Relaxed structures: Ag2O

In strained Ag2O, one Ag atom in 16 (site 1 of 2) was replaced by Mg, Ni or Pb. All runs used one cell of 24 atoms, in which the atoms and the lattice normal to the strained plane relaxed.

Ag2O (Cmme), under +1.6% of biaxial strain in the (110) plane, relaxed in PBEsol (VASP):
{"group": "Cmme", "cell": {"a": 6.43, "b": 6.758, "c": 4.779}, "sites": [["Ag", "4d", 0, 0, 0.5], ["Ag", "4e", 0.25, 0.25, 0], ["O", "4g", 0, 0.25, 0.7385]]}

Mg substituting for Ag (site 1 of 2) in Ag2O (Cmme), under +1.6% of biaxial strain in the (110) plane, 1 in 16, relaxed in PBEsol (VASP):
{"group": "C2/m", "cell": {"a": 9.565, "b": 13.516, "c": 7.532, "beta": 124.78}, "sites": [["Ag", "2a", 0, 0, 0], ["Ag", "4f", 0.25, 0.25, 0.5], ["Ag", "4g", 0, 0.2215, 0], ["Ag", "4i", 0.1903, 0.5, 0.5517], ["Ag", "8j", 0.1249, 0.3583, 0.7813], ["Ag", "8j", 0.1542, 0.1133, 0.7251], ["Mg", "2b", 0, 0.5, 0], ["O", "4i", 0.1998, 0.5, 0.2828], ["O", "4i", 0.2346, 0.5, 0.8648], ["O", "8j", 0.0055, 0.2229, 0.7302]]}

Ni substituting for Ag (site 1 of 2) in Ag2O (Cmme), under +1.6% of biaxial strain in the (110) plane, 1 in 16, spin-polarized, relaxed in PBEsol (VASP):
{"group": "C2/m", "cell": {"a": 9.588, "b": 13.516, "c": 7.332, "beta": 121.69}, "sites": [["Ag", "2c", 0, 0, 0.5], ["Ag", "4e", 0.25, 0.25, 0], ["Ag", "4h", 0, 0.2474, 0.5], ["Ag", "4i", 0.2482, 0.5, 0.9838], ["Ag", "8j", 0.1208, 0.1269, 0.2472], ["Ag", "8j", 0.1241, 0.377, 0.2651], ["Ni", "2d", 0, 0.5, 0.5], ["O", "4i", 0.0051, 0.5, 0.7456], ["O", "4i", 0.008, 0, 0.7816], ["O", "8j", 0.2486, 0.2469, 0.723]]}

Pb substituting for Ag (site 1 of 2) in Ag2O (Cmme), under +1.6% of biaxial strain in the (110) plane, 1 in 16, relaxed in PBEsol (VASP):
{"group": "C2/m", "cell": {"a": 9.614, "b": 13.516, "c": 7.485, "beta": 118.42}, "sites": [["Ag", "2a", 0, 0, 0], ["Ag", "4f", 0.25, 0.25, 0.5], ["Ag", "4g", 0, 0.2493, 0], ["Ag", "4i", 0.2285, 0, 0.4645], ["Ag", "8j", 0.1044, 0.1225, 0.7283], ["Ag", "8j", 0.1256, 0.3724, 0.7515], ["O", "4i", 0.2355, 0, 0.7417], ["O", "4i", 0.2423, 0, 0.1976], ["O", "8j", 0.015, 0.2512, 0.2818], ["Pb", "2b", 0, 0.5, 0]]}
